Relaxed structures: Al6N2P2SbAs

In Al6N2P2SbAs, every Al atom was replaced by B, Ga or In. Each began in the structure of Al6N2P2SbAs, and the atoms and the lattice relaxed within its symmetry.

B6N2P2SbAs (P1), relaxed in PBEsol:
12
Lattice="-1.8579 3.0654 3.9257 1.9887 3.6484 -4.3247 -5.1791 -1.7831 0.1654" pbc="T T T"
P -0.841 3.431 -1.907
B -2.832 3.219 -1.815
Sb -3.124 5.033 -0.612
As -3.214 1.668 -0.429
B -0.004 3.89 -0.199
B -0.18 0.512 0.013
N -5.622 2.812 1.107
N -0.61 1.189 1.165
B -1.927 4.803 1.241
B -2.102 1.448 1.371
P -2.761 3.187 2.199
B -4.713 3.094 2.288

B6N2P2SbAs (P1), relaxed in HSE06:
12
Lattice="-1.8564 3.062 3.9208 1.9947 3.676 -4.3406 -5.1822 -1.7953 0.1728" pbc="T T T"
P -0.836 3.45 -1.921
B -2.832 3.229 -1.819
Sb -3.117 5.05 -0.631
As -3.21 1.672 -0.437
B 0.001 3.911 -0.207
B -0.176 0.524 0.014
N -5.622 2.807 1.102
N -0.608 1.184 1.163
B -1.926 4.812 1.221
B -2.1 1.446 1.366
P -2.761 3.192 2.192
B -4.715 3.083 2.289

Ga6N2P2SbAs (P1), held on the lattice of Al6N2P2SbAs, relaxed in r2SCAN:
12
Lattice="-2.1987 3.6974 4.6688 2.2001 3.7001 -4.6702 -6.187 -1.8506 -0.0646" pbc="T T T"
Ga 1.941 3.691 -4.429
Ga -3.504 3.631 -1.965
P -1.115 3.696 -1.928
As -3.981 1.851 -0.434
Sb -3.951 5.55 -0.395
Ga -0.17 3.707 0.231
N -0.607 1.841 1.139
N -6.731 3.703 1.1
Ga -2.52 1.851 1.55
Ga -2.414 5.54 1.672
P -3.313 3.697 2.738
Ga -5.66 3.771 2.722

Ga6N2P2SbAs (P1), held on the lattice of Al6N2P2SbAs, relaxed in PBEsol:
12
Lattice="-2.1954 3.6727 4.6582 2.1964 3.6747 -4.6592 -6.1883 -1.8378 -0.0698" pbc="T T T"
Ga 1.932 3.665 -4.416
Ga -3.504 3.607 -1.978
P -1.123 3.672 -1.922
As -3.988 1.841 -0.43
Sb -3.952 5.515 -0.384
Ga -0.179 3.681 0.235
N -0.606 1.83 1.129
N -6.728 3.675 1.087
Ga -2.516 1.837 1.542
Ga -2.403 5.502 1.674
Ga -5.652 3.749 2.701
P -3.314 3.668 2.734

Ga6N2P2SbAs (P1), held on the lattice of Al6N2P2SbAs, relaxed in HSE06:
12
Lattice="-2.1938 3.6938 4.6569 2.195 3.6962 -4.6583 -6.1799 -1.8485 -0.0678" pbc="T T T"
Ga 1.936 3.687 -4.413
Ga -3.504 3.628 -1.967
P -1.117 3.694 -1.923
As -3.979 1.85 -0.434
Sb -3.946 5.545 -0.393
Ga -0.173 3.704 0.234
N -0.605 1.84 1.133
N -6.722 3.698 1.091
Ga -2.513 1.849 1.544
Ga -2.407 5.535 1.669
P -3.308 3.692 2.732
Ga -5.653 3.766 2.709
